Relaxed structures: Sr2CaSnTe4

In Sr2CaSnTe4, a fraction x of the Sn atoms was replaced by Ge. Every composition used one cell of 16 atoms with 2 of these sites, and the atoms and the lattice relaxed.

Sr2CaSnTe4 (P2/m), relaxed in HSE06 (VASP):
{"group": "P2/m", "cell": {"a": 8.023, "b": 4.626, "c": 8.034, "beta": 109.42}, "sites": [["Ca", "1e", 0.5, 0.5, 0], ["Sn", "1g", 0.5, 0, 0.5], ["Sr", "1a", 0, 0, 0], ["Sr", "1f", 0, 0.5, 0.5], ["Te", "2m", 0.2626, 0, 0.7542], ["Te", "2n", 0.2624, 0.5, 0.2536]]}

Sr4Ca2SnGeTe8 (C2/m), relaxed in PBEsol (VASP):
{"group": "C2/m", "cell": {"a": 15.75, "b": 9.065, "c": 9.106, "beta": 125.31}, "sites": [["Ca", "4e", 0.25, 0.25, 0], ["Ge", "2c", 0, 0, 0.5], ["Sn", "2d", 0, 0.5, 0.5], ["Sr", "2a", 0, 0, 0], ["Sr", "2b", 0, 0.5, 0], ["Sr", "4f", 0.25, 0.25, 0.5], ["Te", "4i", 0.2394, 0, 0.7482], ["Te", "4i", 0.2458, 0.5, 0.7548], ["Te", "8j", 0.0046, 0.2434, 0.7402]]}

Sr2CaGeTe4 (P2/m), relaxed in HSE06 (VASP):
{"group": "P2/m", "cell": {"a": 7.903, "b": 4.552, "c": 7.915, "beta": 109.38}, "sites": [["Ca", "1f", 0, 0.5, 0.5], ["Ge", "1g", 0.5, 0, 0.5], ["Sr", "1a", 0, 0, 0], ["Sr", "1e", 0.5, 0.5, 0], ["Te", "2m", 0.2517, 0, 0.7313], ["Te", "2n", 0.2656, 0.5, 0.2741]]}

Sr2CaGeTe4 (P2/m), relaxed in PBEsol (VASP):
{"group": "P2/m", "cell": {"a": 7.811, "b": 4.492, "c": 7.824, "beta": 109.32}, "sites": [["Ca", "1f", 0, 0.5, 0.5], ["Ge", "1g", 0.5, 0, 0.5], ["Sr", "1a", 0, 0, 0], ["Sr", "1e", 0.5, 0.5, 0], ["Te", "2m", 0.2517, 0, 0.7305], ["Te", "2n", 0.266, 0.5, 0.275]]}

Sr2CaGeTe4 (P2/m), relaxed in r2SCAN (VASP):
{"group": "P2/m", "cell": {"a": 7.923, "b": 4.562, "c": 7.933, "beta": 109.37}, "sites": [["Ca", "1f", 0, 0.5, 0.5], ["Ge", "1g", 0.5, 0, 0.5], ["Sr", "1a", 0, 0, 0], ["Sr", "1e", 0.5, 0.5, 0], ["Te", "2m", 0.251, 0, 0.7317], ["Te", "2n", 0.2646, 0.5, 0.2734]]}
